Relaxed structures: Mn2AlIn

Superlattices of Mn2AlIn and Mn2AlGa were built with (001) interfaces. Each has n planes of In and then n of Ga, and n was varied. Each stands free: its atoms and lattice relaxed, so the two kinds of layer share one in-plane lattice. The two pure crystals are given unstrained, in the same structure.

Mn2AlIn (P4/mmm), spin-polarized, relaxed in PBEsol (VASP):
{"group": "P4/mmm", "cell": {"a": 3.957, "c": 3.728}, "sites": [["Al", "1d", 0.5, 0.5, 0.5], ["In", "1b", 0, 0, 0.5], ["Mn", "2f", 0, 0.5, 0]]}

Mn2AlIn (P4/mmm), spin-polarized, relaxed in rVV10 (our DFT code):
{"group": "P4/mmm", "cell": {"a": 4.011, "c": 3.807}, "sites": [["Al", "1d", 0.5, 0.5, 0.5], ["In", "1b", 0, 0, 0.5], ["Mn", "2f", 0, 0.5, 0]]}

Mn4Al2InGa (P4/mmm), 1 + 1 superlattice, spin-polarized, relaxed in rVV10 (our DFT code):
{"group": "P4/mmm", "cell": {"a": 3.943, "c": 7.337}, "sites": [["Al", "1a", 0, 0, 0], ["Al", "1b", 0, 0, 0.5], ["Ga", "1c", 0.5, 0.5, 0], ["In", "1d", 0.5, 0.5, 0.5], ["Mn", "4i", 0, 0.5, 0.234]]}

Mn4Al2InGa (P4/mmm), 1 + 1 superlattice, spin-polarized, relaxed in r2SCAN (our DFT code) (doubtful):
{"group": "P4/mmm", "cell": {"a": 3.955, "c": 7.667}, "sites": [["Al", "1a", 0, 0, 0], ["Al", "1b", 0, 0, 0.5], ["Ga", "1c", 0.5, 0.5, 0], ["In", "1d", 0.5, 0.5, 0.5], ["Mn", "4i", 0, 0.5, 0.2383]]}

Mn4Al2InGa (P4/mmm), 2 + 2 superlattice, spin-polarized, relaxed in PBEsol (VASP):
{"group": "P4/mmm", "cell": {"a": 3.888, "c": 14.422}, "sites": [["Al", "2g", 0, 0, 0.1179], ["Al", "2g", 0, 0, 0.3677], ["Ga", "2h", 0.5, 0.5, 0.1185], ["In", "2h", 0.5, 0.5, 0.3681], ["Mn", "2e", 0, 0.5, 0.5], ["Mn", "2f", 0, 0.5, 0], ["Mn", "4i", 0, 0.5, 0.236]]}

Mn4Al2InGa (P4/mmm), 2 + 2 superlattice, spin-polarized, relaxed in rVV10 (our DFT code):
{"group": "P4/mmm", "cell": {"a": 3.942, "c": 14.69}, "sites": [["Al", "2g", 0, 0, 0.1178], ["Al", "2g", 0, 0, 0.3678], ["Ga", "2h", 0.5, 0.5, 0.1184], ["In", "2h", 0.5, 0.5, 0.3681], ["Mn", "2e", 0, 0.5, 0.5], ["Mn", "2f", 0, 0.5, 0], ["Mn", "4i", 0, 0.5, 0.2359]]}

Mn4Al2InGa (P4/mmm), 2 + 2 superlattice, spin-polarized, relaxed in r2SCAN (our DFT code) (doubtful):
{"group": "P4/mmm", "cell": {"a": 3.963, "c": 15.262}, "sites": [["Al", "2g", 0, 0, 0.1185], ["Al", "2g", 0, 0, 0.3687], ["Ga", "2h", 0.5, 0.5, 0.1191], ["In", "2h", 0.5, 0.5, 0.3689], ["Mn", "2e", 0, 0.5, 0.5], ["Mn", "2f", 0, 0.5, 0], ["Mn", "4i", 0, 0.5, 0.2369]]}

Mn2AlGa (P4/mmm), spin-polarized, relaxed in PBEsol (VASP):
{"group": "P4/mmm", "cell": {"a": 3.807, "c": 3.516}, "sites": [["Al", "1d", 0.5, 0.5, 0.5], ["Ga", "1b", 0, 0, 0.5], ["Mn", "2f", 0, 0.5, 0]]}

Mn2AlGa (P4/mmm), spin-polarized, relaxed in rVV10 (our DFT code):
{"group": "P4/mmm", "cell": {"a": 3.856, "c": 3.583}, "sites": [["Al", "1d", 0.5, 0.5, 0.5], ["Ga", "1b", 0, 0, 0.5], ["Mn", "2f", 0, 0.5, 0]]}
